Relaxed structures from a DFT study of W on Y's site in YOF (R-3m)

They can include metastable forms and reference structures, such as a clean host or a free molecule. Learned potentials proposed many of the starting structures, and made any amorphous part.

A periodic cell (F22O22WY21, charge -3, net moment 2 μB), relaxed in HSE06:
66
Lattice="7.5924 -6.5752 0 -7.5924 -2.1917 6.2998 -1.8981 -7.6711 -6.2998" pbc="T T T"
F 0.147 -8.933 -5.74
Y 3.881 -13.213 -4.562
Y -1.892 -9.916 -4.569
Y 1.919 -9.874 -4.572
O -1.693 -7.786 -4.45
O 0.039 -10.967 -3.965
O 3.735 -11.011 -3.995
O 1.923 -7.658 -4.03
W -2.268 -7.483 -2.437
O 0.01 -13.153 -2.264
O -1.805 -9.751 -2.339
O 1.923 -9.844 -2.349
O 5.693 -9.804 -2.313
O -0.029 -6.707 -2.328
Y -3.737 -10.842 -1.795
O -3.865 -6.549 -1.774
Y -0.089 -4.506 -1.757
Y 3.854 -10.975 -1.737
Y 0.02 -10.9 -1.732
Y -5.645 -7.753 -1.741
Y 1.861 -7.702 -1.747
Y 5.688 -7.655 -1.737
F -5.57 -12.057 -0.763
F -1.907 -11.964 -0.785
F 1.836 -5.517 -0.751
F -7.575 -8.812 -0.677
F 3.769 -8.803 -0.693
F -0.038 -2.206 -0.7
F 1.81 -11.901 -0.614
F -4.079 -9.008 -0.473
F 0.246 -8.903 -0.541
F -1.856 -5.147 -0.477
F -1.851 -14.127 0.604
F 5.617 -7.717 0.626
F 3.71 -4.367 0.619
F -5.743 -7.569 0.705
F 1.971 -7.609 0.727
F 0.117 -4.376 0.734
F -3.737 -11.072 0.776
F -0.106 -11.018 0.778
F -1.919 -7.662 0.806
F -3.851 -4.359 0.787
Y -0.04 -8.756 1.724
Y -7.56 -8.716 1.746
Y -1.928 -12.109 1.788
Y -3.775 -8.753 1.757
Y 3.814 -8.736 1.753
Y -1.907 -5.518 1.754
Y 1.927 -5.464 1.778
Y -5.715 -5.447 1.756
O -1.916 -9.853 2.322
O 1.845 -9.842 2.284
O -7.574 -6.561 2.336
O -3.828 -6.567 2.326
O 0.028 -6.574 2.299
O 3.783 -6.524 2.313
O -1.89 -3.327 2.281
O -3.799 -8.758 4.038
O -0.01 -8.755 4.016
O -5.705 -5.478 4.029
O -1.872 -5.498 3.993
O -3.853 -2.252 3.956
Y 0.014 -6.551 4.549
Y -3.798 -6.55 4.567
Y -5.721 -3.313 4.554
F -1.871 -7.661 5.611

A periodic cell (F22O22WY21, net moment 3 μB), relaxed in HSE06:
66
Lattice="7.5924 -6.5752 0 -7.5924 -2.1917 6.2998 -1.8981 -7.6711 -6.2998" pbc="T T T"
F -0.019 -8.774 -5.606
Y 3.729 -13.112 -4.547
Y 1.899 -9.851 -4.532
O -1.917 -7.649 -4.05
O 0.002 -10.976 -3.979
O 3.797 -10.938 -4.013
O 1.912 -7.647 -4.017
O -3.875 -6.533 -2.362
O 0.036 -13.171 -2.284
O -1.911 -9.872 -2.273
O 1.918 -9.859 -2.267
O 5.707 -9.847 -2.322
W -1.328 -8.003 -2.262
O 0.009 -6.571 -2.268
Y -5.611 -7.691 -1.758
Y -3.836 -10.959 -1.716
Y 0.068 -11.025 -1.729
Y 3.845 -11.022 -1.735
Y 1.99 -7.683 -1.746
Y 5.696 -7.665 -1.749
Y -0.034 -4.366 -1.725
F -1.877 -12.054 -0.717
F -5.705 -12.039 -0.674
F 1.899 -12.045 -0.668
F -7.567 -8.785 -0.683
F -0.09 -8.738 -0.65
F 3.829 -8.747 -0.685
F 1.912 -5.503 -0.714
F -0.009 -2.205 -0.685
F -3.945 -8.873 -0.62
F -1.88 -5.292 -0.603
F -1.88 -14.262 0.687
F -3.777 -11.009 0.705
F -0.003 -10.96 0.683
F 1.874 -7.697 0.653
F 5.738 -7.674 0.702
F -5.711 -7.627 0.69
F -3.835 -4.366 0.723
F 0.078 -4.384 0.693
F 3.777 -4.368 0.7
F -1.907 -7.65 0.851
Y -7.495 -8.719 1.63
Y 0.007 -2.301 1.648
Y -1.903 -12.049 1.743
Y 3.796 -8.789 1.731
Y -3.752 -8.745 1.694
Y -1.913 -5.512 1.722
Y -0.029 -8.744 1.754
Y -5.701 -5.458 1.758
Y 1.91 -5.505 1.751
O -1.893 -9.874 2.3
O 1.872 -9.851 2.3
O -7.587 -6.605 2.307
O -3.829 -6.557 2.315
O 0.022 -6.554 2.318
O 3.782 -6.612 2.257
O -1.861 -3.295 2.292
O -3.776 -8.765 3.99
O -0.009 -8.755 4.02
O -5.714 -5.466 4.02
O -1.91 -5.481 4.012
O -3.803 -2.225 3.964
Y -5.697 -3.279 4.538
Y -3.804 -6.569 4.555
Y -0.005 -6.564 4.559
F -1.914 -7.662 5.616

A periodic cell (F22O22WY21, charge -4, net moment 3 μB), relaxed in HSE06:
66
Lattice="7.5924 -6.5752 0 -7.5924 -2.1917 6.2998 -1.8981 -7.6711 -6.2998" pbc="T T T"
F 0.228 -8.987 -5.715
O -1.844 -7.692 -5.448
Y 3.976 -13.286 -4.591
Y 1.939 -9.897 -4.566
Y -1.917 -9.687 -4.6
Y -0.179 -6.612 -4.568
O 3.779 -11.035 -4.018
O 0.015 -10.948 -3.961
O 1.885 -7.666 -4.005
O 1.944 -9.886 -2.366
O 0.018 -13.145 -2.26
O 5.669 -9.794 -2.298
O -1.724 -9.675 -2.257
W -2.102 -7.578 -2.332
O -0.067 -6.796 -2.206
O -3.813 -6.578 -2.054
Y 3.853 -11.007 -1.773
Y -3.712 -10.783 -1.816
Y -5.625 -7.737 -1.755
Y 0.037 -10.911 -1.745
Y 1.867 -7.731 -1.749
Y 5.708 -7.644 -1.706
Y -0.118 -4.543 -1.73
F -5.512 -12.055 -0.764
F -1.917 -11.886 -0.843
F 1.838 -5.522 -0.777
F 3.679 -8.879 -0.701
F -7.507 -8.765 -0.726
F -0.052 -2.286 -0.739
F 1.891 -11.958 -0.649
F -4.083 -8.973 -0.46
F 0.321 -8.971 -0.49
F -1.921 -5.144 -0.464
F -1.799 -13.936 0.544
F 5.436 -7.774 0.57
F 3.675 -4.353 0.62
F -5.739 -7.565 0.734
F 1.968 -7.589 0.746
F 0.099 -4.404 0.736
F -0.076 -11.092 0.777
F -3.729 -11.042 0.812
F -1.914 -7.649 0.844
F -3.863 -4.374 0.856
Y -0.04 -8.745 1.741
Y -1.913 -12.088 1.816
Y -3.815 -8.76 1.782
Y 3.782 -8.752 1.773
Y -5.73 -5.484 1.798
Y -1.879 -5.481 1.775
Y 1.925 -5.438 1.789
O 1.815 -9.854 2.314
O -1.903 -9.842 2.329
O 0.038 -6.572 2.317
O 3.788 -6.533 2.32
O -1.852 -3.283 2.285
O -7.577 -6.612 2.391
O -3.817 -6.576 2.351
O -0.021 -8.742 4.008
O -5.692 -5.465 4.049
O -1.855 -5.478 3.983
O -3.864 -2.255 3.968
O -3.796 -8.779 4.052
Y 0.02 -6.557 4.577
Y -3.789 -6.535 4.575
Y -5.751 -3.289 4.604
F -1.932 -7.598 5.585

A periodic cell (F22O22WY21, charge +3), relaxed in DD-RSH-CAM:
66
Lattice="7.5924 -6.5752 0 -7.5924 -2.1917 6.2998 -1.8981 -7.6711 -6.2998" pbc="T T T"
F -0.066 -8.767 -5.568
Y 3.722 -13.114 -4.723
Y -1.888 -9.908 -4.667
Y 1.871 -9.875 -4.506
O 2.002 -14.171 -3.898
O 3.794 -11.097 -3.925
O -0.067 -10.913 -3.862
O -1.924 -7.628 -3.927
O 1.79 -7.628 -3.924
O 5.698 -9.764 -2.376
O -0.015 -13.199 -2.273
O 1.98 -9.87 -2.305
O -1.887 -9.446 -2.14
O -3.453 -6.774 -2.086
O -0.337 -6.798 -2.122
W -1.9 -7.666 -2.023
Y 5.702 -7.617 -1.811
Y -3.924 -11.005 -1.654
Y 3.874 -10.866 -1.691
Y -5.747 -7.759 -1.684
Y 1.973 -7.737 -1.661
Y -0.02 -4.29 -1.703
Y 0.14 -11.014 -1.649
F 1.751 -5.55 -0.858
F 2.039 -12.114 -0.834
F -1.924 -11.87 -0.827
F -5.73 -12.03 -0.664
F -7.572 -8.798 -0.67
F 3.824 -8.771 -0.678
F -0.006 -2.206 -0.697
F 0.286 -8.953 -0.565
F -4.044 -8.95 -0.586
F -1.862 -5.16 -0.617
F -1.879 -7.659 -0.046
F -1.898 -14.212 0.622
F 0.041 -11.188 0.708
F -5.77 -7.624 0.705
F 5.746 -7.644 0.691
F 3.688 -4.396 0.682
F 0.101 -4.323 0.736
F -3.841 -11.082 0.822
F 2.025 -7.569 0.765
F -3.809 -4.337 0.773
Y -7.561 -8.737 1.608
Y -1.896 -12.059 1.731
Y -3.86 -8.814 1.738
Y 0.053 -8.772 1.716
Y -1.908 -5.402 1.747
Y 3.81 -8.748 1.763
Y -5.675 -5.495 1.76
Y 1.884 -5.474 1.8
O -1.882 -9.774 2.184
O -3.739 -6.633 2.232
O -0.07 -6.579 2.237
O 1.88 -9.862 2.276
O -7.611 -6.706 2.408
O -1.804 -3.227 2.393
O -3.8 -8.797 3.996
O -0.002 -8.737 4.001
O -5.688 -5.471 3.973
O -1.958 -5.474 4.009
O -3.852 -2.217 3.965
Y -3.829 -6.599 4.515
Y -0.049 -6.557 4.512
Y -5.719 -3.292 4.523
F -1.945 -7.645 5.611

A periodic cell (F22O22WY21, charge +2, net moment 1 μB), relaxed in DD-RSH-CAM:
66
Lattice="7.5924 -6.5752 0 -7.5924 -2.1917 6.2998 -1.8981 -7.6711 -6.2998" pbc="T T T"
F -0.047 -8.776 -5.573
Y 3.758 -13.139 -4.687
Y -1.889 -9.874 -4.602
Y 1.879 -9.875 -4.519
O -1.932 -7.627 -3.963
O 1.827 -7.631 -3.954
O 1.994 -14.172 -3.906
O 3.79 -11.095 -3.927
O -0.044 -10.932 -3.902
O 5.691 -9.774 -2.361
O -0.018 -13.187 -2.275
O 1.963 -9.863 -2.311
O -1.856 -9.505 -2.222
O -0.27 -6.81 -2.177
O -3.499 -6.775 -2.07
W -1.921 -7.635 -1.976
Y 5.7 -7.624 -1.795
Y -3.878 -10.973 -1.692
Y 0.08 -10.965 -1.683
Y 3.855 -10.881 -1.696
Y -5.745 -7.746 -1.683
Y 1.934 -7.717 -1.69
Y -0.022 -4.317 -1.702
F 2.007 -12.091 -0.814
F -1.926 -11.909 -0.809
F 1.779 -5.528 -0.822
F -5.709 -12.026 -0.678
F -7.579 -8.796 -0.661
F 3.804 -8.776 -0.688
F -0.007 -2.207 -0.696
F -4.03 -8.951 -0.592
F 0.271 -8.939 -0.564
F -1.866 -5.197 -0.644
F -1.882 -7.651 0.102
F -1.894 -14.197 0.629
F 0.023 -11.16 0.709
F 5.716 -7.66 0.678
F -5.764 -7.622 0.707
F 3.711 -4.39 0.674
F 0.08 -4.333 0.74
F -3.821 -11.082 0.811
F 2.018 -7.575 0.758
F -3.814 -4.346 0.754
Y -1.895 -12.066 1.741
Y -7.584 -8.758 1.672
Y -3.834 -8.795 1.723
Y 0.031 -8.764 1.709
Y -1.901 -5.432 1.724
Y 3.806 -8.748 1.761
Y -5.685 -5.495 1.758
Y 1.89 -5.468 1.791
O -1.883 -9.792 2.208
O -3.749 -6.62 2.241
O -0.054 -6.582 2.247
O 1.875 -9.86 2.275
O -7.604 -6.684 2.4
O -1.83 -3.247 2.365
O -3.8 -8.788 3.998
O -0.004 -8.741 4.002
O -5.687 -5.472 3.98
O -1.94 -5.473 3.999
O -3.852 -2.211 3.967
Y -3.817 -6.59 4.517
Y -0.039 -6.558 4.52
Y -5.721 -3.292 4.532
F -1.93 -7.647 5.626

A periodic cell (F22O22WY21, charge +1, net moment 2 μB), relaxed in DD-RSH-CAM:
66
Lattice="7.5924 -6.5752 0 -7.5924 -2.1917 6.2998 -1.8981 -7.6711 -6.2998" pbc="T T T"
F -0.022 -8.783 -5.595
Y 3.788 -13.154 -4.598
Y -1.891 -9.859 -4.584
Y 1.888 -9.873 -4.536
O 3.792 -11.04 -3.963
O -1.912 -7.657 -3.982
O 1.849 -7.64 -3.968
O 1.955 -14.197 -3.939
O -0.039 -10.933 -3.924
O -0.011 -13.169 -2.287
O -5.728 -9.874 -2.33
O 1.943 -9.869 -2.318
O 5.689 -9.808 -2.346
O -1.887 -9.595 -2.22
O -3.573 -6.704 -2.201
O -0.227 -6.73 -2.216
W -1.904 -7.67 -1.899
Y 5.693 -7.642 -1.774
Y -3.843 -10.958 -1.711
Y 0.05 -10.951 -1.699
Y 3.84 -10.938 -1.719
Y -5.7 -7.71 -1.707
Y 1.91 -7.707 -1.712
Y -0.026 -4.36 -1.712
F 1.966 -12.072 -0.777
F -1.92 -11.957 -0.775
F 1.816 -5.518 -0.796
F -5.69 -12.03 -0.689
F -7.574 -8.785 -0.67
F 3.793 -8.782 -0.695
F -0.011 -2.209 -0.692
F -3.963 -8.883 -0.637
F 0.207 -8.893 -0.601
F -1.882 -5.268 -0.647
F -1.894 -7.663 0.297
F -1.885 -14.207 0.656
F 0.01 -11.101 0.707
F 5.696 -7.671 0.686
F -5.737 -7.629 0.704
F 1.981 -7.599 0.739
F -3.815 -4.358 0.743
F 0.063 -4.355 0.726
F 3.716 -4.38 0.682
F -3.811 -11.031 0.771
Y -1.897 -12.058 1.742
Y -7.598 -8.768 1.708
Y -3.817 -8.777 1.718
Y 0.014 -8.763 1.71
Y 3.795 -8.756 1.75
Y -1.899 -5.451 1.723
Y -5.692 -5.491 1.757
Y 1.893 -5.471 1.775
O -1.889 -9.808 2.238
O 1.873 -9.859 2.282
O -3.76 -6.606 2.263
O -0.04 -6.585 2.265
O -1.845 -3.258 2.345
O -7.597 -6.651 2.372
O -3.799 -8.781 3.998
O -0.007 -8.75 4.008
O -5.689 -5.476 3.988
O -1.92 -5.475 3.999
Y -3.803 -6.583 4.537
Y -0.024 -6.565 4.539
Y -5.713 -3.288 4.539
F -1.919 -7.654 5.639

A periodic cell (F22O22WY21, net moment 1 μB), relaxed in DD-RSH-CAM:
66
Lattice="7.5924 -6.5752 0 -7.5924 -2.1917 6.2998 -1.8981 -7.6711 -6.2998" pbc="T T T"
F -0.021 -8.776 -5.629
Y -1.864 -9.951 -4.67
Y 3.725 -13.111 -4.533
Y 1.902 -9.847 -4.531
O 0.01 -11.001 -3.987
O 3.809 -10.918 -4.041
O -1.908 -7.646 -3.981
O 1.931 -7.638 -4.028
O -4.048 -6.438 -2.398
O 0.033 -13.174 -2.284
O 1.958 -9.873 -2.271
O -1.865 -9.805 -2.275
O 5.72 -9.839 -2.328
W -1.227 -8.063 -2.251
O -0.026 -6.647 -2.265
Y -5.64 -7.69 -1.76
Y 2.011 -7.708 -1.759
Y 5.698 -7.656 -1.752
Y -3.848 -10.962 -1.713
Y 0.107 -11.03 -1.741
Y 3.845 -11.012 -1.737
Y -0.037 -4.359 -1.725
F -1.876 -12.023 -0.752
F -5.697 -12.037 -0.68
F -7.572 -8.798 -0.684
F 3.84 -8.737 -0.684
F 1.88 -5.524 -0.746
F -0.007 -2.214 -0.689
F 1.871 -12.017 -0.623
F -3.986 -8.883 -0.617
F -0.083 -8.762 -0.619
F -1.878 -5.251 -0.59
F 1.869 -7.706 0.641
F -1.87 -14.265 0.672
F -3.769 -11.002 0.693
F -0.019 -10.978 0.704
F 5.765 -7.665 0.701
F -5.73 -7.628 0.691
F -3.825 -4.358 0.742
F 0.086 -4.371 0.692
F 3.77 -4.381 0.692
F -1.903 -7.642 0.917
Y -7.504 -8.746 1.611
Y -1.898 -12.052 1.738
Y 3.804 -8.792 1.728
Y -3.747 -8.739 1.692
Y -1.911 -5.503 1.731
Y 1.908 -5.517 1.747
Y -0.032 -8.745 1.763
Y -5.711 -5.468 1.761
O 3.767 -6.636 2.239
O -1.893 -9.878 2.305
O 1.871 -9.855 2.297
O -7.587 -6.643 2.328
O -3.838 -6.551 2.317
O 0.024 -6.551 2.324
O -1.827 -3.277 2.309
O -3.772 -8.768 3.991
O -0.006 -8.751 4.022
O -5.722 -5.465 4.025
O -1.922 -5.475 4.013
O -3.805 -2.24 3.957
Y -5.697 -3.283 4.526
Y -3.811 -6.576 4.551
Y -0.011 -6.553 4.557
F -1.918 -7.656 5.606

A periodic cell (F22O22WY21, charge -1, net moment 2 μB), relaxed in DD-RSH-CAM:
66
Lattice="7.5924 -6.5752 0 -7.5924 -2.1917 6.2998 -1.8981 -7.6711 -6.2998" pbc="T T T"
F -0.004 -8.783 -5.644
Y -1.843 -9.933 -4.611
Y 3.728 -13.112 -4.53
Y 1.895 -9.842 -4.527
O 0.039 -11.033 -4.012
O 3.814 -10.918 -4.036
O -1.953 -7.627 -4.024
O -4.058 -6.437 -2.388
O 0.023 -13.174 -2.289
O -1.907 -9.911 -2.278
O 1.973 -9.882 -2.272
O 5.713 -9.838 -2.324
W -1.193 -8.081 -2.312
O 0.038 -6.551 -2.267
Y 0.08 -10.994 -1.765
Y 1.964 -7.703 -1.781
Y 3.84 -11.007 -1.735
Y -3.825 -10.949 -1.719
Y -5.655 -7.685 -1.75
Y 5.693 -7.663 -1.743
Y -0.036 -4.372 -1.721
F -1.869 -12.066 -0.72
F -5.695 -12.046 -0.682
F -7.577 -8.798 -0.676
F 3.828 -8.737 -0.686
F 1.923 -5.5 -0.706
F -0.004 -2.205 -0.679
F 1.851 -12.022 -0.619
F -4.004 -8.875 -0.608
F -0.068 -8.761 -0.63
F -1.89 -5.239 -0.577
F 1.865 -7.708 0.645
F -1.875 -14.259 0.675
F -3.753 -11.004 0.682
F -0.024 -10.954 0.703
F 5.733 -7.676 0.69
F -5.734 -7.625 0.709
F -3.846 -4.36 0.733
F 0.081 -4.375 0.706
F 3.801 -4.383 0.687
F -1.899 -7.64 0.913
Y -1.896 -12.056 1.733
Y -7.512 -8.771 1.677
Y 3.804 -8.794 1.725
Y -3.743 -8.736 1.69
Y -1.907 -5.497 1.729
Y 1.911 -5.523 1.738
Y -0.033 -8.746 1.755
Y -5.72 -5.468 1.755
O 3.765 -6.638 2.244
O -1.894 -9.875 2.308
O 1.866 -9.855 2.301
O -5.62 -9.835 2.252
O -7.594 -6.608 2.314
O 0.024 -6.556 2.323
O -3.835 -6.545 2.316
O -1.858 -3.288 2.29
O -3.776 -8.76 3.99
O -0.006 -8.756 4.019
O -5.715 -5.468 4.024
O -1.908 -5.479 4.011
O -3.811 -2.234 3.959
Y -5.697 -3.285 4.536
Y -3.804 -6.573 4.554
Y -0.001 -6.556 4.567
F -1.909 -7.662 5.602

A periodic cell (F22O22WY21, charge -2, net moment 3 μB), relaxed in DD-RSH-CAM:
66
Lattice="7.5924 -6.5752 0 -7.5924 -2.1917 6.2998 -1.8981 -7.6711 -6.2998" pbc="T T T"
F 0.027 -8.8 -5.671
Y -1.84 -9.891 -4.563
Y 3.765 -13.13 -4.515
Y 1.879 -9.839 -4.514
O -1.934 -7.647 -4.093
O 0.055 -11.055 -4.033
O 3.824 -10.927 -4.027
O -4.034 -6.454 -2.37
O 0.018 -13.176 -2.295
O -1.95 -10.019 -2.302
O 1.991 -9.898 -2.271
O 5.703 -9.827 -2.318
W -1.132 -8.115 -2.267
O 0.104 -6.45 -2.296
Y 0.051 -10.957 -1.786
Y 1.911 -7.701 -1.801
Y -3.83 -10.954 -1.733
Y 3.838 -11.008 -1.738
Y -5.661 -7.678 -1.743
Y 5.678 -7.661 -1.737
Y -0.034 -4.358 -1.726
F -5.694 -12.063 -0.694
F -1.866 -12.098 -0.692
F -7.587 -8.793 -0.677
F 3.815 -8.735 -0.686
F 1.949 -5.477 -0.672
F -0.007 -2.183 -0.68
F 1.837 -12.034 -0.625
F -4.003 -8.871 -0.609
F -0.016 -8.782 -0.575
F -1.893 -5.243 -0.577
F -1.884 -14.25 0.675
F -3.751 -11.009 0.67
F -0.03 -10.945 0.706
F 1.876 -7.695 0.663
F 5.698 -7.682 0.678
F -5.737 -7.624 0.717
F -3.869 -4.364 0.713
F 0.068 -4.372 0.711
F 3.831 -4.39 0.685
F -1.897 -7.639 0.899
Y -1.902 -12.052 1.728
Y -7.548 -8.794 1.732
Y 3.794 -8.789 1.72
Y -3.752 -8.731 1.691
Y -5.732 -5.47 1.746
Y -1.903 -5.487 1.724
Y 1.92 -5.52 1.735
Y -0.034 -8.747 1.763
O -5.593 -9.838 2.236
O -1.899 -9.867 2.309
O 1.86 -9.856 2.302
O -7.609 -6.563 2.297
O 0.021 -6.557 2.321
O 3.775 -6.636 2.259
O -3.833 -6.538 2.311
O -1.907 -3.297 2.268
O -3.782 -8.75 3.989
O -0.009 -8.756 4.02
O -5.711 -5.465 4.019
O -1.902 -5.486 4.007
O -3.825 -2.227 3.964
Y -5.701 -3.284 4.546
Y -3.804 -6.575 4.558
Y 0.008 -6.553 4.572
F -1.9 -7.668 5.596

A periodic cell (F22O22WY21, charge -3), relaxed in DD-RSH-CAM:
66
Lattice="7.5924 -6.5752 0 -7.5924 -2.1917 6.2998 -1.8981 -7.6711 -6.2998" pbc="T T T"
F 0.24 -8.968 -5.72
O -1.88 -7.657 -5.556
Y -1.881 -9.609 -4.581
Y -0.207 -6.685 -4.563
Y 4.021 -13.295 -4.547
Y 1.917 -9.897 -4.529
O 3.801 -11.049 -3.953
O 1.887 -7.664 -3.972
O 1.931 -14.209 -3.929
O -0.017 -10.942 -3.924
O 1.925 -9.894 -2.335
O 5.657 -9.819 -2.278
W -1.894 -7.66 -2.317
O 0.019 -13.135 -2.249
O -1.886 -9.622 -2.211
O -0.164 -6.699 -2.163
O -3.631 -6.693 -2.138
Y -3.795 -10.915 -1.782
Y 1.87 -7.715 -1.756
Y 3.827 -11.002 -1.736
Y 0.006 -10.908 -1.738
Y -5.649 -7.7 -1.716
Y 5.708 -7.635 -1.692
Y -0.048 -4.419 -1.69
F -1.922 -11.867 -0.872
F -5.541 -12.07 -0.783
F 1.842 -5.533 -0.814
F 1.95 -12.038 -0.747
F 3.665 -8.855 -0.732
F -7.499 -8.747 -0.744
F -0.037 -2.27 -0.745
F -1.913 -5.21 -0.559
F -4.049 -8.966 -0.546
F 0.275 -8.935 -0.53
F -1.829 -13.905 0.554
F 5.426 -7.788 0.592
F 3.638 -4.326 0.643
F -0.033 -11.11 0.727
F -5.694 -7.565 0.724
F 0.09 -4.435 0.721
F -3.764 -11.058 0.812
F 1.972 -7.585 0.756
F -3.86 -4.376 0.797
F -1.91 -7.645 0.907
Y -0.037 -8.733 1.741
Y -1.904 -12.068 1.826
Y -3.811 -8.755 1.758
Y 3.768 -8.761 1.771
Y -5.733 -5.5 1.807
Y -1.867 -5.472 1.752
Y 1.925 -5.442 1.81
O -1.893 -9.862 2.325
O 1.824 -9.86 2.313
O 0.049 -6.562 2.333
O -1.879 -3.271 2.32
O -7.597 -6.605 2.416
O -3.824 -6.562 2.354
O -3.792 -8.787 4.025
O -0.025 -8.742 3.988
O -5.698 -5.455 4.049
O -1.86 -5.493 3.979
O -3.847 -2.219 3.97
Y -3.791 -6.558 4.572
Y 0.014 -6.581 4.598
Y -5.754 -3.263 4.601
F -1.973 -7.598 5.592

A periodic cell (F22O22WY21, charge -4, net moment 1 μB), relaxed in DD-RSH-CAM:
66
Lattice="7.5924 -6.5752 0 -7.5924 -2.1917 6.2998 -1.8981 -7.6711 -6.2998" pbc="T T T"
F 0.258 -8.972 -5.754
O -1.862 -7.67 -5.557
Y -1.853 -9.623 -4.588
Y -0.18 -6.701 -4.576
Y 4.045 -13.304 -4.534
Y 1.91 -9.898 -4.521
O 3.808 -11.067 -3.959
O -0.017 -10.967 -3.969
O 1.915 -7.65 -4.013
O 1.952 -14.206 -3.935
O 0.02 -13.124 -2.261
O 1.953 -9.919 -2.342
O 5.651 -9.809 -2.283
W -1.791 -7.712 -2.335
O -1.978 -9.729 -2.2
O -3.64 -6.694 -2.088
O -0.115 -6.578 -2.138
Y -3.81 -10.922 -1.792
Y -0.044 -10.815 -1.786
Y 1.777 -7.734 -1.8
Y 3.826 -11.031 -1.736
Y -5.626 -7.678 -1.72
Y 5.679 -7.635 -1.693
Y -0.047 -4.403 -1.697
F -5.541 -12.087 -0.784
F -1.931 -11.917 -0.849
F 1.878 -5.502 -0.78
F 1.928 -12.019 -0.71
F 3.654 -8.856 -0.719
F -7.497 -8.739 -0.749
F -0.04 -2.259 -0.748
F -4.086 -8.993 -0.52
F -1.914 -5.17 -0.532
F 0.322 -8.955 -0.449
F -1.826 -13.93 0.567
F 5.425 -7.778 0.585
F 3.669 -4.327 0.65
F -0.062 -11.097 0.741
F -5.697 -7.556 0.722
F 0.09 -4.437 0.723
F -3.758 -11.076 0.817
F 1.977 -7.572 0.777
F -3.876 -4.378 0.804
F -1.904 -7.645 0.894
Y -1.873 -5.472 1.748
Y -1.905 -12.075 1.821
Y -3.808 -8.752 1.758
Y 3.768 -8.757 1.761
Y -0.043 -8.73 1.762
Y -5.744 -5.49 1.788
Y 1.94 -5.45 1.803
O -1.9 -9.855 2.329
O 1.816 -9.853 2.313
O -3.828 -6.562 2.348
O 0.046 -6.559 2.336
O -1.903 -3.288 2.296
O -7.594 -6.583 2.399
O -3.804 -8.783 4.02
O -0.032 -8.737 4
O -1.863 -5.504 3.973
O -5.694 -5.444 4.042
O -3.86 -2.216 3.962
Y -3.8 -6.568 4.573
Y 0.025 -6.557 4.598
Y -5.757 -3.255 4.593
F -1.971 -7.6 5.597

A periodic cell (F22O22WY21, charge -5, net moment 2 μB), relaxed in DD-RSH-CAM:
66
Lattice="7.5924 -6.5752 0 -7.5924 -2.1917 6.2998 -1.8981 -7.6711 -6.2998" pbc="T T T"
F 0.226 -8.945 -5.738
O -1.921 -7.659 -5.597
Y 3.974 -13.289 -4.584
Y 1.912 -9.874 -4.562
Y -1.897 -9.583 -4.559
Y -0.26 -6.68 -4.54
O -0.003 -10.954 -3.973
O 3.77 -11.017 -4.033
O 1.902 -7.649 -3.998
O 1.936 -9.892 -2.382
W -2.021 -7.613 -2.364
O 0.026 -13.137 -2.261
O 5.65 -9.779 -2.3
O -1.779 -9.747 -2.144
O -0.026 -6.718 -2.078
O -3.81 -6.586 -2.115
Y 3.844 -11.024 -1.807
Y 0.023 -10.903 -1.756
Y -3.707 -10.799 -1.822
Y -5.606 -7.736 -1.762
Y 1.861 -7.732 -1.756
Y 5.734 -7.638 -1.697
Y -0.126 -4.543 -1.721
F -1.922 -11.941 -0.836
F 1.917 -5.491 -0.791
F -5.512 -12.069 -0.744
F 1.919 -11.939 -0.664
F 3.63 -8.928 -0.676
F -7.5 -8.754 -0.75
F -0.044 -2.299 -0.742
F -4.092 -8.983 -0.471
F 0.347 -8.993 -0.483
F -1.973 -5.113 -0.469
F 5.378 -7.77 0.541
F -1.787 -13.925 0.555
F 3.676 -4.34 0.645
F 1.954 -7.574 0.744
F -5.681 -7.528 0.705
F 0.095 -4.509 0.696
F -0.069 -11.113 0.763
F -3.725 -11.031 0.825
F -1.903 -7.636 0.871
F -3.865 -4.39 0.927
Y -0.036 -8.734 1.735
Y -1.902 -12.092 1.82
Y -3.811 -8.764 1.779
Y 3.786 -8.763 1.772
Y -5.729 -5.496 1.801
Y -1.871 -5.472 1.774
Y 1.92 -5.44 1.79
O -1.884 -9.842 2.321
O 1.802 -9.844 2.308
O 0.045 -6.574 2.344
O 3.774 -6.546 2.319
O -1.841 -3.286 2.278
O -7.564 -6.605 2.4
O -3.814 -6.595 2.371
O -3.773 -8.807 4.05
O -0.021 -8.74 3.99
O -1.851 -5.477 3.976
O -5.671 -5.441 4.04
O -3.867 -2.262 3.964
Y 0.028 -6.561 4.599
Y -3.79 -6.539 4.579
Y -5.76 -3.277 4.598
F -1.96 -7.569 5.575
